Relaxed structures: Nb2In

In Nb2In, every In atom was replaced by Al, Ga, Tl or Pb. Each began in the structure of Nb2In, and the atoms and the lattice relaxed within its symmetry.

Nb2In (I4/mmm), relaxed in PBEsol+SOC (our DFT code):
{"group": "I4/mmm", "cell": {"a": 3.472, "c": 9.377}, "sites": [["In", "2a", 0, 0, 0], ["Nb", "4e", 0, 0, 0.3203]]}

Nb2In (I4/mmm), relaxed in r2SCAN-L (VASP):
{"group": "I4/mmm", "cell": {"a": 3.507, "c": 9.493}, "sites": [["In", "2a", 0, 0, 0], ["Nb", "4e", 0, 0, 0.3199]]}

Nb2In (I4/mmm), relaxed in LDA (SIESTA):
{"group": "I4/mmm", "cell": {"a": 3.451, "c": 9.359}, "sites": [["In", "2a", 0, 0, 0], ["Nb", "4e", 0, 0, 0.3197]]}

Nb2Al (I4/mmm), relaxed in PBEsol+SOC (our DFT code):
{"group": "I4/mmm", "cell": {"a": 3.432, "c": 8.683}, "sites": [["Al", "2a", 0, 0, 0], ["Nb", "4e", 0, 0, 0.3332]]}

Nb2Al (I4/mmm), relaxed in r2SCAN-L (VASP):
{"group": "I4/mmm", "cell": {"a": 3.45, "c": 8.771}, "sites": [["Al", "2a", 0, 0, 0], ["Nb", "4e", 0, 0, 0.3338]]}

Nb2Al (I4/mmm), relaxed in LDA (SIESTA):
{"group": "I4/mmm", "cell": {"a": 3.417, "c": 8.603}, "sites": [["Al", "2a", 0, 0, 0], ["Nb", "4e", 0, 0, 0.3336]]}

Nb2Ga (I4/mmm), relaxed in PBEsol+SOC (our DFT code):
{"group": "I4/mmm", "cell": {"a": 3.418, "c": 8.596}, "sites": [["Ga", "2a", 0, 0, 0], ["Nb", "4e", 0, 0, 0.3353]]}

Nb2Ga (I4/mmm), relaxed in r2SCAN-L (VASP):
{"group": "I4/mmm", "cell": {"a": 3.445, "c": 8.695}, "sites": [["Ga", "2a", 0, 0, 0], ["Nb", "4e", 0, 0, 0.3356]]}

Nb2Ga (I4/mmm), relaxed in r2SCAN+SOC (our DFT code):
{"group": "I4/mmm", "cell": {"a": 3.438, "c": 8.695}, "sites": [["Ga", "2a", 0, 0, 0], ["Nb", "4e", 0, 0, 0.3355]]}

Nb2Tl (I4/mmm), relaxed in PBEsol (VASP):
{"group": "I4/mmm", "cell": {"a": 3.49, "c": 9.426}, "sites": [["Nb", "4e", 0, 0, 0.319], ["Tl", "2a", 0, 0, 0]]}

Nb2Tl (I4/mmm), relaxed in PBEsol+SOC (our DFT code):
{"group": "I4/mmm", "cell": {"a": 3.493, "c": 9.364}, "sites": [["Nb", "4e", 0, 0, 0.3204], ["Tl", "2a", 0, 0, 0]]}

Nb2Tl (I4/mmm), relaxed in r2SCAN-L (VASP):
{"group": "I4/mmm", "cell": {"a": 3.529, "c": 9.581}, "sites": [["Nb", "4e", 0, 0, 0.3178], ["Tl", "2a", 0, 0, 0]]}

Nb2Tl (I4/mmm), relaxed in r2SCAN+SOC (our DFT code):
{"group": "I4/mmm", "cell": {"a": 3.519, "c": 9.47}, "sites": [["Nb", "4e", 0, 0, 0.3196], ["Tl", "2a", 0, 0, 0]]}

Nb2Tl (I4/mmm), relaxed in HSE06 (our DFT code):
{"group": "I4/mmm", "cell": {"a": 3.497, "c": 9.566}, "sites": [["Nb", "4e", 0, 0, 0.3169], ["Tl", "2a", 0, 0, 0]]}

Nb2Tl (I4/mmm), relaxed in LDA (SIESTA):
{"group": "I4/mmm", "cell": {"a": 3.469, "c": 9.438}, "sites": [["Nb", "4e", 0, 0, 0.3181], ["Tl", "2a", 0, 0, 0]]}

Nb2Pb (I4/mmm), relaxed in PBEsol+SOC (our DFT code):
{"group": "I4/mmm", "cell": {"a": 3.547, "c": 9.225}, "sites": [["Nb", "4e", 0, 0, 0.323], ["Pb", "2a", 0, 0, 0]]}

Nb2Pb (I4/mmm), relaxed in r2SCAN-L (VASP):
{"group": "I4/mmm", "cell": {"a": 3.592, "c": 9.325}, "sites": [["Nb", "4e", 0, 0, 0.323], ["Pb", "2a", 0, 0, 0]]}

Nb2Pb (I4/mmm), relaxed in r2SCAN+SOC (our DFT code):
{"group": "I4/mmm", "cell": {"a": 3.584, "c": 9.251}, "sites": [["Nb", "4e", 0, 0, 0.3239], ["Pb", "2a", 0, 0, 0]]}

Nb2Pb (I4/mmm), relaxed in HSE06 (our DFT code):
{"group": "I4/mmm", "cell": {"a": 3.57, "c": 9.215}, "sites": [["Nb", "4e", 0, 0, 0.3235], ["Pb", "2a", 0, 0, 0]]}

Nb2Pb (I4/mmm), relaxed in LDA (SIESTA):
{"group": "I4/mmm", "cell": {"a": 3.526, "c": 9.284}, "sites": [["Nb", "4e", 0, 0, 0.3213], ["Pb", "2a", 0, 0, 0]]}

Nb2Al (I4/mmm), held on the lattice of Nb2In, relaxed in PBEsol+SOC (our DFT code):
{"group": "I4/mmm", "cell": {"a": 3.472, "c": 9.377}, "sites": [["Al", "2a", 0, 0, 0], ["Nb", "4e", 0, 0, 0.3249]]}

Nb2Al (I4/mmm), held on the lattice of Nb2In, relaxed in r2SCAN-L (VASP):
{"group": "I4/mmm", "cell": {"a": 3.507, "c": 9.493}, "sites": [["Al", "2a", 0, 0, 0], ["Nb", "4e", 0, 0, 0.326]]}

Nb2Al (I4/mmm), held on the lattice of Nb2In, relaxed in r2SCAN+SOC (our DFT code):
{"group": "I4/mmm", "cell": {"a": 3.499, "c": 9.484}, "sites": [["Al", "2a", 0, 0, 0], ["Nb", "4e", 0, 0, 0.325]]}

Nb2Al (I4/mmm), held on the lattice of Nb2In, relaxed in LDA (SIESTA):
{"group": "I4/mmm", "cell": {"a": 3.451, "c": 9.358}, "sites": [["Al", "2a", 0, 0, 0], ["Nb", "4e", 0, 0, 0.3244]]}
